Be2Ge2P3As (C2)

The starting structure is a calculated one from the Open Quantum Materials Database.

How was it computed?
Structure relaxed by HSE06 in our DFT code. Relaxed separately: r2SCAN (our DFT code), r2SCAN+rVV10+SOC (our DFT code) and the machine-learned potential PET-OMat-S.

Computing times, on virtual CPUs of a shared AMD EPYC server
Method | k-points | One run
HSE06 (our DFT code) | 5×5×5 | 1.7 min on 2 CPUs
HSE06 (VASP) | 3×3×3 | not given
r2SCAN (our DFT code) | 5×5×5 | 58 s on 1 CPU
r2SCAN+rVV10+SOC (our DFT code) | 5×5×5 | 1.9 min on 1 CPU
mBEEF (VASP) | 5×5×5 | not given
DD-r2SCANH (VASP) | 3×3×3 | not given
PET-OMat-S | n/a | under 1 s on 1 CPU
One run is the wall time to compute the 8-atom cell from scratch, at fixed geometry with those k-points, plus any analysis of its bands, orbitals and charges, which differs between methods. One run of DD-r2SCANH (VASP) leaves out the run for its permittivity. Semilocal runs correct the energies, forces and stresses of HSE06 (VASP) for a coarse k-mesh, and a single run's time leaves them out.

The formation energy's elemental references include orthorhombic P.

What does the calculation predict?
Property | HSE06 | r2SCAN | r2SCAN+rVV10+SOC | PET-OMat-S
Band gap (eV) | 1.46 | 1.03 | 0.95 | n/a
Formation energy (eV/atom) | −0.321 | −0.315 | −0.315 | −0.261
Volume per atom (Å³) | 17.93 | 18.02 | 17.88 | 18.33
Bulk modulus (GPa) | n/a | n/a | n/a | 78
Harmonic-mean electron mass (m_e) | n/a | 0.346 | 0.342 | n/a
Harmonic-mean hole mass (m_e) | n/a | 0.26 | 0.24 | n/a
Shear modulus (GPa) | n/a | n/a | n/a | 58

In HSE06 the gap is indirect; the valence edge is mainly P p and As p.

What is known of its stability?
At 0 K, PBEsol in our DFT code finds no imaginary vibration at the zone centre.

Where are the atoms?
The crystal is monoclinic (C2). Its primitive cell in fractional coordinates:
a, b, c = 6.416, 6.416, 5.233 Å; α, β, γ = 114.03°, 114.03°, 48.08°
Be 0.1279 0.1287 0.8699
Be 0.8713 0.8721 0.1301
P 0.2151 0.7849 0.5
P 0.9923 0.5076 0.7745
P 0.4924 0.0077 0.2255
Ge 0.6129 0.64 0.3816
Ge 0.36 0.3871 0.6184
As 0.7738 0.2262 0

Be has 1 As at 2.24 and 3 P at 2.16 to 2.18 Å; Ge has 1 As at 2.41 and 3 P at 2.33 to 2.34 Å.